Relaxed structures: CePd2In

In CePd2In, one In atom in 8 was replaced by Al or Ag. All runs used one cell of 32 atoms, in which the atoms and the lattice relaxed.

CePd2In (P63/mmc), spin-polarized, relaxed in PBEsol:
{"group": "P6_3/mmc", "cell": {"a": 4.599, "c": 8.88}, "sites": [["Ce", "2d", "1/3", "2/3", 0.75], ["In", "2a", 0, 0, 0], ["Pd", "4f", "1/3", "2/3", 0.0844]]}

Ag substituting for In in CePd2In (P63/mmc), 1 in 8, spin-polarized, relaxed in PBEsol:
{"group": "P-3m1", "cell": {"a": 9.183, "c": 8.866}, "sites": [["Ag", "1a", 0, 0, 0], ["Ce", "2d", "1/3", "2/3", 0.2501], ["Ce", "6i", 0.1641, 0.3282, 0.7522], ["In", "1b", 0, 0, 0.5], ["In", "3e", 0, 0.5, 0], ["In", "3f", 0, 0.5, 0.5], ["Pd", "2d", "1/3", "2/3", 0.5858], ["Pd", "2d", "1/3", "2/3", 0.9142], ["Pd", "6i", 0.1667, 0.3334, 0.4165], ["Pd", "6i", 0.1674, 0.3348, 0.0845]]}
